Relaxed structures: Pb2CdSnS4

One point defect at a time was put into Pb2CdSnS4: Sn-on-Cd antisite; Sn-on-Pb antisite (site 2 of 2). The perfect cell has 32 atoms. Its lattice was held, and the atoms relaxed.

Pb2CdSnS4 (Pmm2), relaxed in r2SCAN+rVV10+SOC (our DFT code):
{"group": "Pmm2", "cell": {"a": 4.038, "b": 5.821, "c": 8.168}, "sites": [["Cd", "1d", 0.5, 0.5, 0.6249], ["Pb", "1a", 0, 0, 0.8716], ["Pb", "1d", 0.5, 0.5, 0.1275], ["S", "1b", 0, 0.5, 0.3948], ["S", "1b", 0, 0.5, 0.8473], ["S", "1c", 0.5, 0, 0.1333], ["S", "1c", 0.5, 0, 0.6171], ["Sn", "1a", 0, 0, 0.3836]]}

Pb2CdSnS4 (Pmm2), relaxed in HSE06 (our DFT code):
{"group": "Pmm2", "cell": {"a": 4.076, "b": 5.88, "c": 8.205}, "sites": [["Cd", "1d", 0.5, 0.5, 0.6292], ["Pb", "1a", 0, 0, 0.873], ["Pb", "1d", 0.5, 0.5, 0.133], ["S", "1b", 0, 0.5, 0.3956], ["S", "1b", 0, 0.5, 0.8462], ["S", "1c", 0.5, 0, 0.1238], ["S", "1c", 0.5, 0, 0.6133], ["Sn", "1a", 0, 0, 0.386]]}

Pb2CdSnS4 (Pmm2), relaxed in HISS+SOC (our DFT code):
{"group": "Pmm2", "cell": {"a": 4.043, "b": 5.85, "c": 8.16}, "sites": [["Cd", "1d", 0.5, 0.5, 0.6325], ["Pb", "1a", 0, 0, 0.8753], ["Pb", "1d", 0.5, 0.5, 0.1354], ["S", "1b", 0, 0.5, 0.3948], ["S", "1b", 0, 0.5, 0.8449], ["S", "1c", 0.5, 0, 0.1211], ["S", "1c", 0.5, 0, 0.6087], ["Sn", "1a", 0, 0, 0.3873]]}

Pb2CdSnS4 (Pmm2), relaxed in rev-vdW-DF2 (CP2K):
{"group": "Pmm2", "cell": {"a": 4.116, "b": 5.917, "c": 8.285}, "sites": [["Cd", "1d", 0.5, 0.5, 0.6259], ["Pb", "1a", 0, 0, 0.8715], ["Pb", "1d", 0.5, 0.5, 0.1282], ["S", "1b", 0, 0.5, 0.3958], ["S", "1b", 0, 0.5, 0.8486], ["S", "1c", 0.5, 0, 0.1287], ["S", "1c", 0.5, 0, 0.6182], ["Sn", "1a", 0, 0, 0.3831]]}

A neutral Sn-on-Cd antisite in Pb2CdSnS4 (Pmm2), 32-atom cell, relaxed in r2SCAN (our DFT code):
{"group": "Fmm2", "cell": {"a": 11.731, "b": 16.268, "c": 16.441}, "sites": [["Cd", "4a", 0, 0, 0.688], ["Cd", "8c", 0, 0.2489, 0.688], ["Pb", "4a", 0, 0, 0.4412], ["Pb", "4a", 0, 0, 0.9394], ["Pb", "8c", 0, 0.2497, 0.4388], ["Pb", "16e", 0.249, 0.1253, 0.8115], ["S", "8b", 0.25, 0.25, 0.1804], ["S", "8b", 0.25, 0.25, 0.4424], ["S", "8c", 0, 0.1251, 0.7996], ["S", "8c", 0, 0.1253, 0.5723], ["S", "8c", 0, 0.1294, 0.0694], ["S", "8c", 0, 0.1301, 0.3035], ["S", "8d", 0.2438, 0, 0.6854], ["S", "8d", 0.25, 0, 0.936], ["Sn", "4a", 0, 0, 0.1878], ["Sn", "16e", 0.2491, 0.1266, 0.5665]]}

A neutral Sn-on-Cd antisite in Pb2CdSnS4 (Pmm2), 32-atom cell, relaxed in PBEsol (our DFT code):
{"group": "Fmm2", "cell": {"a": 11.594, "b": 16.099, "c": 16.216}, "sites": [["Cd", "4a", 0, 0, 0.6868], ["Cd", "8c", 0, 0.249, 0.6869], ["Pb", "4a", 0, 0, 0.4391], ["Pb", "4a", 0, 0, 0.938], ["Pb", "8c", 0, 0.2499, 0.9378], ["Pb", "16e", 0.2492, 0.1256, 0.8111], ["S", "8b", 0.25, 0.25, 0.184], ["S", "8b", 0.25, 0.25, 0.4418], ["S", "8c", 0, 0.125, 0.7994], ["S", "8c", 0, 0.1254, 0.5723], ["S", "8c", 0, 0.1287, 0.0694], ["S", "8c", 0, 0.13, 0.3041], ["S", "8d", 0.2443, 0, 0.6847], ["S", "8d", 0.2499, 0, 0.9409], ["Sn", "4a", 0, 0, 0.1869], ["Sn", "16e", 0.2491, 0.1259, 0.5656]]}

A neutral Sn-on-Cd antisite in Pb2CdSnS4 (Pmm2), 32-atom cell, relaxed in r2SCAN+rVV10+SOC (our DFT code):
{"group": "Fmm2", "cell": {"a": 11.642, "b": 16.15, "c": 16.336}, "sites": [["Cd", "4a", 0, 0, 0.6872], ["Cd", "8c", 0, 0.2489, 0.6872], ["Pb", "4a", 0, 0, 0.4397], ["Pb", "4a", 0, 0, 0.9385], ["Pb", "8c", 0, 0.2499, 0.9377], ["Pb", "16e", 0.249, 0.1255, 0.8113], ["S", "8b", 0.25, 0.25, 0.1824], ["S", "8b", 0.25, 0.25, 0.443], ["S", "8c", 0, 0.125, 0.7991], ["S", "8c", 0, 0.1252, 0.5719], ["S", "8c", 0, 0.1288, 0.0693], ["S", "8c", 0, 0.13, 0.3034], ["S", "8d", 0.2442, 0, 0.6847], ["S", "8d", 0.2499, 0, 0.9403], ["Sn", "4a", 0, 0, 0.1874], ["Sn", "16e", 0.249, 0.1261, 0.5659]]}

A neutral Sn-on-Cd antisite in Pb2CdSnS4 (Pmm2), 32-atom cell, relaxed in HSE06 (our DFT code):
{"group": "Fmm2", "cell": {"a": 11.761, "b": 16.303, "c": 16.411}, "sites": [["Cd", "4a", 0, 0, 0.6888], ["Cd", "8c", 0, 0.2489, 0.6887], ["Pb", "4a", 0, 0, 0.4417], ["Pb", "4a", 0, 0, 0.9399], ["Pb", "8c", 0, 0.2495, 0.4396], ["Pb", "16e", 0.2489, 0.125, 0.8115], ["S", "8b", 0.25, 0.25, 0.1801], ["S", "8b", 0.25, 0.25, 0.4421], ["S", "8c", 0, 0.1252, 0.7997], ["S", "8c", 0, 0.1253, 0.5721], ["S", "8c", 0, 0.1293, 0.3032], ["S", "8c", 0, 0.1302, 0.0684], ["S", "8d", 0.2442, 0, 0.686], ["S", "8d", 0.2499, 0, 0.9348], ["Sn", "4a", 0, 0, 0.1885], ["Sn", "16e", 0.2492, 0.127, 0.5665]]}

A neutral Sn-on-Cd antisite in Pb2CdSnS4 (Pmm2), 32-atom cell, relaxed in HISS+SOC (our DFT code):
{"group": "Fmm2", "cell": {"a": 11.7, "b": 16.171, "c": 16.32}, "sites": [["Cd", "4a", 0, 0, 0.6907], ["Cd", "8c", 0, 0.2499, 0.6903], ["Pb", "4a", 0, 0, 0.4455], ["Pb", "4a", 0, 0, 0.9429], ["Pb", "8c", 0, 0.249, 0.4407], ["Pb", "16e", 0.2474, 0.1233, 0.8104], ["S", "8b", 0.25, 0.25, 0.1779], ["S", "8b", 0.25, 0.25, 0.4498], ["S", "8c", 0, 0.1238, 0.2972], ["S", "8c", 0, 0.1248, 0.571], ["S", "8c", 0, 0.1267, 0.7987], ["S", "8c", 0, 0.1356, 0.0622], ["S", "8d", 0.2411, 0, 0.6925], ["S", "8d", 0.2495, 0, 0.9332], ["Sn", "4a", 0, 0, 0.1915], ["Sn", "16e", 0.2495, 0.1291, 0.5653]]}

A neutral Sn-on-Cd antisite in Pb2CdSnS4 (Pmm2), 32-atom cell, relaxed in rev-vdW-DF2 (CP2K):
{"group": "Fmm2", "cell": {"a": 11.834, "b": 16.465, "c": 16.569}, "sites": [["Cd", "4a", 0, 0, 0.6876], ["Cd", "8c", 0, 0.2489, 0.6877], ["Pb", "4a", 0, 0, 0.44], ["Pb", "4a", 0, 0, 0.9381], ["Pb", "8c", 0, 0.2499, 0.4382], ["Pb", "16e", 0.2492, 0.1255, 0.8112], ["S", "8b", 0.25, 0.25, 0.1839], ["S", "8b", 0.25, 0.25, 0.4402], ["S", "8c", 0, 0.125, 0.8], ["S", "8c", 0, 0.1252, 0.5725], ["S", "8c", 0, 0.1295, 0.0693], ["S", "8c", 0, 0.1303, 0.3044], ["S", "8d", 0.2429, 0, 0.6848], ["S", "8d", 0.25, 0, 0.9391], ["Sn", "4a", 0, 0, 0.1873], ["Sn", "16e", 0.2491, 0.126, 0.5656]]}

A neutral Sn-on-Pb antisite (site 2 of 2) in Pb2CdSnS4 (Pmm2), 32-atom cell, relaxed in r2SCAN (our DFT code):
{"group": "Fmm2", "cell": {"a": 11.731, "b": 16.268, "c": 16.441}, "sites": [["Cd", "4a", 0, 0, 0.1903], ["Cd", "4a", 0, 0, 0.6903], ["Cd", "8c", 0, 0.2493, 0.6892], ["Pb", "4a", 0, 0, 0.4416], ["Pb", "8c", 0, 0.2489, 0.9373], ["Pb", "16e", 0.2482, 0.1249, 0.8111], ["S", "8b", 0.25, 0.25, 0.186], ["S", "8b", 0.25, 0.25, 0.4349], ["S", "8c", 0, 0.1204, 0.0697], ["S", "8c", 0, 0.1248, 0.5711], ["S", "8c", 0, 0.1252, 0.2974], ["S", "8c", 0, 0.1271, 0.7973], ["S", "8d", 0.2471, 0, 0.9447], ["S", "8d", 0.2473, 0, 0.6796], ["Sn", "4a", 0, 0, 0.9513], ["Sn", "16e", 0.248, 0.1241, 0.567]]}

A neutral Sn-on-Pb antisite (site 2 of 2) in Pb2CdSnS4 (Pmm2), 32-atom cell, relaxed in PBEsol (our DFT code):
{"group": "Fmm2", "cell": {"a": 11.594, "b": 16.099, "c": 16.216}, "sites": [["Cd", "4a", 0, 0, 0.1876], ["Cd", "4a", 0, 0, 0.6883], ["Cd", "8c", 0, 0.2494, 0.6878], ["Pb", "4a", 0, 0, 0.4395], ["Pb", "8c", 0, 0.2493, 0.9378], ["Pb", "16e", 0.2493, 0.1247, 0.8108], ["S", "8b", 0.25, 0.25, 0.1849], ["S", "8b", 0.25, 0.25, 0.4403], ["S", "8c", 0, 0.1226, 0.0698], ["S", "8c", 0, 0.1246, 0.5725], ["S", "8c", 0, 0.125, 0.7997], ["S", "8c", 0, 0.1251, 0.2977], ["S", "8d", 0.2465, 0, 0.9425], ["S", "8d", 0.2496, 0, 0.6834], ["Sn", "4a", 0, 0, 0.943], ["Sn", "16e", 0.2498, 0.1249, 0.5663]]}

A neutral Sn-on-Pb antisite (site 2 of 2) in Pb2CdSnS4 (Pmm2), 32-atom cell, relaxed in r2SCAN+rVV10+SOC (our DFT code):
{"group": "Fmm2", "cell": {"a": 11.642, "b": 16.15, "c": 16.336}, "sites": [["Cd", "4a", 0, 0, 0.1887], ["Cd", "4a", 0, 0, 0.6892], ["Cd", "8c", 0, 0.2493, 0.6882], ["Pb", "4a", 0, 0, 0.4402], ["Pb", "8c", 0, 0.2492, 0.9369], ["Pb", "16e", 0.2489, 0.1248, 0.811], ["S", "8b", 0.25, 0.25, 0.1852], ["S", "8b", 0.25, 0.25, 0.4387], ["S", "8c", 0, 0.1217, 0.0693], ["S", "8c", 0, 0.1245, 0.572], ["S", "8c", 0, 0.1252, 0.2973], ["S", "8c", 0, 0.1259, 0.7988], ["S", "8d", 0.2466, 0, 0.9445], ["S", "8d", 0.2491, 0, 0.6813], ["Sn", "4a", 0, 0, 0.9466], ["Sn", "16e", 0.249, 0.1246, 0.5666]]}

A neutral Sn-on-Pb antisite (site 2 of 2) in Pb2CdSnS4 (Pmm2), 32-atom cell, relaxed in HSE06 (our DFT code):
{"group": "Fmm2", "cell": {"a": 11.761, "b": 16.303, "c": 16.411}, "sites": [["Cd", "4a", 0, 0, 0.1913], ["Cd", "4a", 0, 0, 0.6914], ["Cd", "8c", 0, 0.249, 0.6905], ["Pb", "4a", 0, 0, 0.4435], ["Pb", "8c", 0, 0.2489, 0.9384], ["Pb", "16e", 0.2483, 0.1251, 0.8108], ["S", "8b", 0.25, 0.25, 0.1859], ["S", "8b", 0.25, 0.25, 0.434], ["S", "8c", 0, 0.1199, 0.0695], ["S", "8c", 0, 0.1246, 0.5711], ["S", "8c", 0, 0.1257, 0.2964], ["S", "8c", 0, 0.1271, 0.7966], ["S", "8d", 0.2475, 0, 0.6795], ["S", "8d", 0.2475, 0, 0.9436], ["Sn", "4a", 0, 0, 0.9521], ["Sn", "16e", 0.2483, 0.1239, 0.5669]]}

A neutral Sn-on-Pb antisite (site 2 of 2) in Pb2CdSnS4 (Pmm2), 32-atom cell, relaxed in HISS+SOC (our DFT code):
{"group": "Fmm2", "cell": {"a": 11.7, "b": 16.171, "c": 16.32}, "sites": [["Cd", "4a", 0, 0, 0.1925], ["Cd", "4a", 0, 0, 0.6927], ["Cd", "8c", 0, 0.2494, 0.6898], ["Pb", "4a", 0, 0, 0.4441], ["Pb", "8c", 0, 0.2493, 0.9375], ["Pb", "16e", 0.2481, 0.1263, 0.8103], ["S", "8b", 0.25, 0.25, 0.1887], ["S", "8b", 0.25, 0.25, 0.4314], ["S", "8c", 0, 0.119, 0.0697], ["S", "8c", 0, 0.1241, 0.5707], ["S", "8c", 0, 0.1263, 0.2962], ["S", "8c", 0, 0.1276, 0.796], ["S", "8d", 0.2469, 0, 0.6768], ["S", "8d", 0.2479, 0, 0.9482], ["Sn", "4a", 0, 0, 0.9533], ["Sn", "16e", 0.2479, 0.1225, 0.5666]]}

A neutral Sn-on-Pb antisite (site 2 of 2) in Pb2CdSnS4 (Pmm2), 32-atom cell, relaxed in rev-vdW-DF2 (CP2K):
{"group": "Fmm2", "cell": {"a": 11.834, "b": 16.465, "c": 16.569}, "sites": [["Cd", "4a", 0, 0, 0.1884], ["Cd", "4a", 0, 0, 0.6888], ["Cd", "8c", 0, 0.2494, 0.6885], ["Pb", "4a", 0, 0, 0.4397], ["Pb", "8c", 0, 0.2494, 0.9386], ["Pb", "16e", 0.2494, 0.1248, 0.811], ["S", "8b", 0.25, 0.25, 0.1842], ["S", "8b", 0.25, 0.25, 0.4389], ["S", "8c", 0, 0.1228, 0.0705], ["S", "8c", 0, 0.1247, 0.5727], ["S", "8c", 0, 0.125, 0.2984], ["S", "8c", 0, 0.1252, 0.7997], ["S", "8d", 0.2472, 0, 0.94], ["S", "8d", 0.2496, 0, 0.6837], ["Sn", "4a", 0, 0, 0.9427], ["Sn", "16e", 0.2498, 0.1249, 0.5665]]}
